Relaxed structures: Ti2VSi2

In Ti2VSi2, every Ti atom was replaced by Zr or Mo. Each began in the structure of Ti2VSi2, and the atoms and the lattice relaxed within its symmetry.

Ti2VSi2 (P4/mbm), relaxed in SCAN+rVV10 (VASP):
{"group": "P4/mbm", "cell": {"a": 6.423, "c": 3.483}, "sites": [["Si", "4h", 0.1296, 0.3704, 0.5], ["Ti", "4g", 0.1723, 0.6723, 0], ["V", "2b", 0, 0, 0.5]]}

Zr2VSi2 (P4/mbm), relaxed in SCAN+rVV10 (VASP):
{"group": "P4/mbm", "cell": {"a": 6.648, "c": 3.803}, "sites": [["Si", "4h", 0.128, 0.372, 0.5], ["V", "2b", 0, 0, 0.5], ["Zr", "4g", 0.1756, 0.6756, 0]]}

Mo2VSi2 (P4/mbm), relaxed in PBEsol (VASP):
{"group": "P4/mbm", "cell": {"a": 6.449, "c": 3.3}, "sites": [["Mo", "4g", 0.1646, 0.6646, 0], ["Si", "4h", 0.1342, 0.3658, 0.5], ["V", "2b", 0, 0, 0.5]]}

Mo2VSi2 (P4/mbm), relaxed in SCAN+rVV10 (VASP):
{"group": "P4/mbm", "cell": {"a": 6.435, "c": 3.312}, "sites": [["Mo", "4g", 0.165, 0.665, 0], ["Si", "4h", 0.1346, 0.3654, 0.5], ["V", "2b", 0, 0, 0.5]]}

Mo2VSi2 (P4/mbm), held on the lattice of Ti2VSi2, relaxed in r2SCAN (VASP):
{"group": "P4/mbm", "cell": {"a": 6.449, "c": 3.477}, "sites": [["Mo", "4g", 0.1652, 0.6652, 0], ["Si", "4h", 0.1345, 0.3655, 0.5], ["V", "2b", 0, 0, 0.5]]}

Mo2VSi2 (P4/mbm), held on the lattice of Ti2VSi2, relaxed in PBEsol (VASP):
{"group": "P4/mbm", "cell": {"a": 6.432, "c": 3.427}, "sites": [["Mo", "4g", 0.1648, 0.6648, 0], ["Si", "4h", 0.1349, 0.3651, 0.5], ["V", "2b", 0, 0, 0.5]]}

Mo2VSi2 (P4/mbm), held on the lattice of Ti2VSi2, relaxed in SCAN+rVV10 (VASP):
{"group": "P4/mbm", "cell": {"a": 6.423, "c": 3.483}, "sites": [["Mo", "4g", 0.165, 0.665, 0], ["Si", "4h", 0.1358, 0.3642, 0.5], ["V", "2b", 0, 0, 0.5]]}
